Relaxed structures: GaN

In GaN, every N atom was replaced by P, As, Sb or Bi. Each began in the structure of GaN, and the atoms and the lattice relaxed within its symmetry.

GaN (Fm-3m), relaxed in PBEsol+D3(BJ) (Quantum ESPRESSO):
{"group": "Fm-3m", "cell": {"a": 4.193}, "sites": [["Ga", "4a", 0, 0, 0], ["N", "4b", 0, 0, 0.5]]}

GaP (Fm-3m), relaxed in r2SCAN+rVV10 (our DFT code):
{"group": "Fm-3m", "cell": {"a": 5.104}, "sites": [["Ga", "4a", 0, 0, 0], ["P", "4b", 0, 0, 0.5]]}

GaP (Fm-3m), relaxed in HISS (our DFT code):
{"group": "Fm-3m", "cell": {"a": 5.087}, "sites": [["Ga", "4a", 0, 0, 0], ["P", "4b", 0, 0, 0.5]]}

GaAs (Fm-3m), unstable to distortion according to a learned potential, relaxed in r2SCAN+rVV10 (our DFT code):
{"group": "Fm-3m", "cell": {"a": 5.307}, "sites": [["As", "4b", 0, 0, 0.5], ["Ga", "4a", 0, 0, 0]]}

GaAs (Fm-3m), unstable to distortion according to a learned potential, relaxed in HISS (our DFT code):
{"group": "Fm-3m", "cell": {"a": 5.302}, "sites": [["As", "4b", 0, 0, 0.5], ["Ga", "4a", 0, 0, 0]]}

GaSb (Fm-3m), unstable to distortion according to a learned potential, relaxed in r2SCAN+rVV10 (our DFT code):
{"group": "Fm-3m", "cell": {"a": 5.713}, "sites": [["Ga", "4a", 0, 0, 0], ["Sb", "4b", 0, 0, 0.5]]}

GaSb (Fm-3m), unstable to distortion according to a learned potential, relaxed in HISS (our DFT code):
{"group": "Fm-3m", "cell": {"a": 5.711}, "sites": [["Ga", "4a", 0, 0, 0], ["Sb", "4b", 0, 0, 0.5]]}

GaBi (Fm-3m), unstable to distortion according to a learned potential, relaxed in r2SCAN (our DFT code):
{"group": "Fm-3m", "cell": {"a": 5.933}, "sites": [["Bi", "4b", 0, 0, 0.5], ["Ga", "4a", 0, 0, 0]]}

GaBi (Fm-3m), unstable to distortion according to a learned potential, relaxed in PBEsol (VASP):
{"group": "Fm-3m", "cell": {"a": 5.886}, "sites": [["Bi", "4b", 0, 0, 0.5], ["Ga", "4a", 0, 0, 0]]}

GaBi (Fm-3m), unstable to distortion according to a learned potential, relaxed in PBEsol+D3(BJ) (Quantum ESPRESSO):
{"group": "Fm-3m", "cell": {"a": 5.801}, "sites": [["Bi", "4b", 0, 0, 0.5], ["Ga", "4a", 0, 0, 0]]}

GaBi (Fm-3m), unstable to distortion according to a learned potential, relaxed in r2SCAN+rVV10 (our DFT code):
{"group": "Fm-3m", "cell": {"a": 5.9}, "sites": [["Bi", "4b", 0, 0, 0.5], ["Ga", "4a", 0, 0, 0]]}

GaBi (Fm-3m), unstable to distortion according to a learned potential, relaxed in HISS (our DFT code):
{"group": "Fm-3m", "cell": {"a": 5.903}, "sites": [["Bi", "4b", 0, 0, 0.5], ["Ga", "4a", 0, 0, 0]]}

GaBi (Fm-3m), unstable to distortion according to a learned potential, relaxed in HSE06 (our DFT code):
{"group": "Fm-3m", "cell": {"a": 5.926}, "sites": [["Bi", "4b", 0, 0, 0.5], ["Ga", "4a", 0, 0, 0]]}
